Relaxed structures: Ba2Ca2SbBiSe

In Ba2Ca2SbBiSe, every Ba atom was replaced by Sr or Pb. Each began in the structure of Ba2Ca2SbBiSe, and the atoms and the lattice relaxed within its symmetry.

Ba2Ca2SbBiSe (I4mm), unstable to distortion according to a learned potential, relaxed in PBEsol (VASP):
{"group": "I4mm", "cell": {"a": 5.325, "c": 17.98}, "sites": [["Ba", "2a", 0, 0, 0.6468], ["Ba", "2a", 0, 0, 0.9995], ["Bi", "2a", 0, 0, 0.1972], ["Ca", "4b", 0, 0.5, 0.3261], ["Sb", "2a", 0, 0, 0.4491], ["Se", "2a", 0, 0, 0.823]]}

Ba2Ca2SbBiSe (I4mm), unstable to distortion according to a learned potential, relaxed in r2SCAN (VASP):
{"group": "I4mm", "cell": {"a": 5.391, "c": 18.244}, "sites": [["Ba", "2a", 0, 0, 0.6468], ["Ba", "2a", 0, 0, 0.9997], ["Bi", "2a", 0, 0, 0.1967], ["Ca", "4b", 0, 0.5, 0.3258], ["Sb", "2a", 0, 0, 0.4496], ["Se", "2a", 0, 0, 0.8232]]}

Sr2Ca2SbBiSe (I4mm), unstable to distortion according to a learned potential, relaxed in PBEsol (VASP):
{"group": "I4mm", "cell": {"a": 5.286, "c": 17.179}, "sites": [["Bi", "2a", 0, 0, 0.1939], ["Ca", "4b", 0, 0.5, 0.3262], ["Sb", "2a", 0, 0, 0.4527], ["Se", "2a", 0, 0, 0.8229], ["Sr", "2a", 0, 0, 0.0008], ["Sr", "2a", 0, 0, 0.6451]]}

Sr2Ca2SbBiSe (I4mm), unstable to distortion according to a learned potential, relaxed in r2SCAN (VASP):
{"group": "I4mm", "cell": {"a": 5.344, "c": 17.392}, "sites": [["Bi", "2a", 0, 0, 0.1931], ["Ca", "4b", 0, 0.5, 0.3259], ["Sb", "2a", 0, 0, 0.4535], ["Se", "2a", 0, 0, 0.8232], ["Sr", "2a", 0, 0, 0.001], ["Sr", "2a", 0, 0, 0.6452]]}

Pb2Ca2SbBiSe (I4mm), unstable to distortion according to a learned potential, relaxed in PBEsol (VASP):
{"group": "I4mm", "cell": {"a": 4.886, "c": 19.154}, "sites": [["Bi", "2a", 0, 0, 0.1481], ["Ca", "4b", 0, 0.5, 0.3658], ["Pb", "2a", 0, 0, 0.6333], ["Pb", "2a", 0, 0, 0.9963], ["Sb", "2a", 0, 0, 0.4666], ["Se", "2a", 0, 0, 0.7919]]}

Pb2Ca2SbBiSe (I4mm), unstable to distortion according to a learned potential, relaxed in r2SCAN (VASP):
{"group": "I4mm", "cell": {"a": 4.979, "c": 19.312}, "sites": [["Bi", "2a", 0, 0, 0.1483], ["Ca", "4b", 0, 0.5, 0.3655], ["Pb", "2a", 0, 0, 0.6329], ["Pb", "2a", 0, 0, 0.9983], ["Sb", "2a", 0, 0, 0.4639], ["Se", "2a", 0, 0, 0.7934]]}

Sr2Ca2SbBiSe (I4mm), held on the lattice of Ba2Ca2SbBiSe, relaxed in HSE06 (VASP):
{"group": "I4mm", "cell": {"a": 5.387, "c": 18.201}, "sites": [["Bi", "2a", 0, 0, 0.1919], ["Ca", "4b", 0, 0.5, 0.3263], ["Sb", "2a", 0, 0, 0.4538], ["Se", "2a", 0, 0, 0.8233], ["Sr", "2a", 0, 0, 0.6466], ["Sr", "2a", 0, 0, 0.9996]]}

Sr2Ca2SbBiSe (I4mm), held on the lattice of Ba2Ca2SbBiSe, relaxed in PBEsol (VASP):
{"group": "I4mm", "cell": {"a": 5.325, "c": 17.979}, "sites": [["Bi", "2a", 0, 0, 0.1925], ["Ca", "4b", 0, 0.5, 0.3264], ["Sb", "2a", 0, 0, 0.4533], ["Se", "2a", 0, 0, 0.8229], ["Sr", "2a", 0, 0, 0.6469], ["Sr", "2a", 0, 0, 0.9993]]}

Sr2Ca2SbBiSe (I4mm), held on the lattice of Ba2Ca2SbBiSe, relaxed in r2SCAN (VASP):
{"group": "I4mm", "cell": {"a": 5.391, "c": 18.242}, "sites": [["Bi", "2a", 0, 0, 0.1918], ["Ca", "4b", 0, 0.5, 0.3262], ["Sb", "2a", 0, 0, 0.4539], ["Se", "2a", 0, 0, 0.8233], ["Sr", "2a", 0, 0, 0.6469], ["Sr", "2a", 0, 0, 0.9994]]}
